Relaxed structures: TbIr2B2

Films of TbIr2B2 with (100) faces were cut to different thicknesses. Each has the bulk's composition, and bare surfaces. The in-plane lattice was held at the bulk's, and all atoms relaxed.

The (100) surface of TbIr2B2 (Fddd), 4.4 Å film, spin-polarized, relaxed in PBEsol:
15
Lattice="7.0708 0 0 -1.0528 6.9919 0 0 0 15.9092" pbc="T T F"
Ir 4.09 2.624 6.539
Ir 1.928 4.368 6.539
B 1.979 2.389 6.699
B 4.039 4.603 6.699
Tb 0 0 6.843
Ir 2.51 0.882 7.955
B 4.698 1.351 7.955
Tb -0.526 3.496 7.955
B 1.32 5.641 7.955
Ir 3.508 6.11 7.955
Tb 3.009 3.496 9.066
B 0.941 1.183 9.21
B 5.077 5.809 9.21
Ir 6.047 0.939 9.37
Ir -0.029 6.053 9.37

The (100) surface of TbIr2B2 (Fddd), 4.4 Å film, spin-polarized, relaxed in r2SCAN:
15
Lattice="7.1276 -0.0002 0 -1.0615 7.0481 0 0 0 15.9092" pbc="T T F"
Ir 4.122 2.656 6.556
Ir 1.944 4.392 6.556
B 2.006 2.407 6.696
B 4.06 4.641 6.696
Tb 0 0 6.856
Ir 2.525 0.894 7.955
B 4.733 1.358 7.955
Tb -0.531 3.524 7.955
B 1.333 5.69 7.955
Ir 3.541 6.154 7.955
Tb 3.033 3.524 9.053
B 0.952 1.182 9.213
B 5.114 5.866 9.213
Ir 6.107 0.947 9.353
Ir -0.041 6.101 9.353

The (100) surface of TbIr2B2 (Fddd), 8.7 Å film, spin-polarized, relaxed in PBEsol:
30
Lattice="7.0708 0 0 -1.0528 6.9919 0 0 0 20.273" pbc="T T F"
Ir 4.055 2.605 6.605
Ir 1.963 4.387 6.605
Tb 0 0 6.666
B 1.935 2.41 6.706
B 4.083 4.582 6.706
Ir 2.465 0.849 7.917
B 4.719 1.276 7.925
Tb -0.526 3.496 7.879
B 1.299 5.716 7.925
Ir 3.553 6.143 7.917
Tb 3.009 3.496 9.26
B 1.108 1.244 9.402
B 4.91 5.748 9.402
Ir 6.027 0.896 9.45
Ir -0.009 6.096 9.45
Ir 0.518 2.6 10.823
Ir 5.5 4.392 10.823
B 5.436 2.252 10.871
B 0.581 4.74 10.871
Tb 3.535 0 11.013
B 1.825 2.22 12.348
B 4.193 4.772 12.348
Tb 0 0 12.394
Ir 4.079 2.647 12.356
Ir 1.939 4.345 12.356
B 4.61 1.086 13.567
Tb -0.526 3.496 13.607
B 1.408 5.906 13.567
Ir 2.489 0.891 13.668
Ir 3.529 6.101 13.668
